Relaxed structures: Pd3AlPb2I2

In Pd3AlPb2I2, every I atom was replaced by Cl or Br. Each began in the structure of Pd3AlPb2I2, and the atoms and the lattice relaxed within its symmetry.

Pd3AlPb2I2 (Imm2), unstable to distortion according to a learned potential, relaxed in rev-vdW-DF2 (Quantum ESPRESSO):
{"group": "Imm2", "cell": {"a": 4.11, "b": 4.454, "c": 22.973}, "sites": [["Al", "2b", 0, 0.5, 0.4758], ["I", "2b", 0, 0.5, 0.2146], ["I", "2b", 0, 0.5, 0.8282], ["Pb", "2a", 0, 0, 0.6132], ["Pb", "2b", 0, 0.5, 0.9912], ["Pd", "2a", 0, 0, 0.0566], ["Pd", "2a", 0, 0, 0.4131], ["Pd", "2a", 0, 0, 0.9073]]}

Pd3AlPb2Br2 (Imm2), held on the lattice of Pd3AlPb2I2, relaxed in rev-vdW-DF2 (Quantum ESPRESSO):
{"group": "Imm2", "cell": {"a": 4.11, "b": 4.455, "c": 22.978}, "sites": [["Al", "2a", 0, 0, 0.475], ["Br", "2a", 0, 0, 0.2081], ["Br", "2a", 0, 0, 0.8326], ["Pb", "2a", 0, 0, 0.9907], ["Pb", "2b", 0, 0.5, 0.618], ["Pd", "2b", 0, 0.5, 0.0555], ["Pd", "2b", 0, 0.5, 0.4125], ["Pd", "2b", 0, 0.5, 0.9076]]}
